Relaxed structures: Pb2ZrNbO6

Biaxial strain was applied to Pb2ZrNbO6 in the (001) plane. Positive strain is tensile. The atoms and the rest of the lattice relaxed, so that the only stress is the imposed one.

Pb2ZrNbO6 (P4mm), -1.2% biaxial strain in the (001) plane, relaxed in r2SCAN (VASP):
{"group": "P4mm", "cell": {"a": 5.732, "c": 4.291}, "sites": [["Nb", "1a", 0, 0, 0.5357], ["O", "1a", 0, 0, 0.1081], ["O", "1b", 0.5, 0.5, 0.0964], ["O", "4d", 0.2431, 0.2431, 0.6376], ["Pb", "2c", 0, 0.5, 0.9933], ["Zr", "1b", 0.5, 0.5, 0.5617]]}

Pb2ZrNbO6 (P4mm), -1.2% biaxial strain in the (001) plane, relaxed in PBEsol (VASP):
{"group": "P4mm", "cell": {"a": 5.703, "c": 4.249}, "sites": [["Nb", "1a", 0, 0, 0.5361], ["O", "1a", 0, 0, 0.1027], ["O", "1b", 0.5, 0.5, 0.0935], ["O", "4d", 0.2426, 0.2426, 0.6351], ["Pb", "2c", 0, 0.5, 0.0007], ["Zr", "1b", 0.5, 0.5, 0.5651]]}

Pb2ZrNbO6 (P4mm), +1.2% biaxial strain in the (001) plane, relaxed in r2SCAN (VASP):
{"group": "P4mm", "cell": {"a": 5.871, "c": 4.175}, "sites": [["Nb", "1a", 0, 0, 0.5493], ["O", "1a", 0, 0, 0.1082], ["O", "1b", 0.5, 0.5, 0.0952], ["O", "4d", 0.243, 0.243, 0.6339], ["Pb", "2c", 0, 0.5, 0.9886], ["Zr", "1b", 0.5, 0.5, 0.5736]]}

Pb2ZrNbO6 (P4mm), +1.2% biaxial strain in the (001) plane, relaxed in PBEsol (VASP):
{"group": "P4mm", "cell": {"a": 5.842, "c": 4.142}, "sites": [["Nb", "1a", 0, 0, 0.5514], ["O", "1a", 0, 0, 0.1046], ["O", "1b", 0.5, 0.5, 0.0933], ["O", "4d", 0.2425, 0.2425, 0.6315], ["Pb", "2c", 0, 0.5, 0.994], ["Zr", "1b", 0.5, 0.5, 0.5758]]}

Pb2ZrNbO6 (P4mm), +2.4% biaxial strain in the (001) plane, relaxed in r2SCAN (VASP):
{"group": "P4mm", "cell": {"a": 5.941, "c": 4.134}, "sites": [["Nb", "1a", 0, 0, 0.5557], ["O", "1a", 0, 0, 0.1098], ["O", "1b", 0.5, 0.5, 0.0954], ["O", "4d", 0.2428, 0.2428, 0.633], ["Pb", "2c", 0, 0.5, 0.9842], ["Zr", "1b", 0.5, 0.5, 0.5775]]}

Pb2ZrNbO6 (P4mm), +2.4% biaxial strain in the (001) plane, relaxed in PBEsol (VASP):
{"group": "P4mm", "cell": {"a": 5.911, "c": 4.069}, "sites": [["Nb", "1a", 0, 0, 0.5785], ["O", "1a", 0, 0, 0.1048], ["O", "1b", 0.5, 0.5, 0.092], ["O", "4d", 0.2435, 0.2435, 0.6221], ["Pb", "2c", 0, 0.5, 0.9962], ["Zr", "1b", 0.5, 0.5, 0.583]]}

Pb2ZrNbO6 (P4mm), +2.4% biaxial strain in the (001) plane, other dimensions held, relaxed in r2SCAN (VASP):
{"group": "P4mm", "cell": {"a": 5.941, "c": 4.225}, "sites": [["Nb", "1a", 0, 0, 0.5507], ["O", "1a", 0, 0, 0.1174], ["O", "1b", 0.5, 0.5, 0.0998], ["O", "4d", 0.2429, 0.2429, 0.6356], ["Pb", "2c", 0, 0.5, 0.978], ["Zr", "1b", 0.5, 0.5, 0.5728]]}

Pb2ZrNbO6 (P4mm), +2.4% biaxial strain in the (001) plane, other dimensions held, relaxed in PBEsol (VASP):
{"group": "P4mm", "cell": {"a": 5.911, "c": 4.19}, "sites": [["Nb", "1a", 0, 0, 0.5529], ["O", "1a", 0, 0, 0.1136], ["O", "1b", 0.5, 0.5, 0.0972], ["O", "4d", 0.2422, 0.2422, 0.6338], ["Pb", "2c", 0, 0.5, 0.9824], ["Zr", "1b", 0.5, 0.5, 0.5753]]}
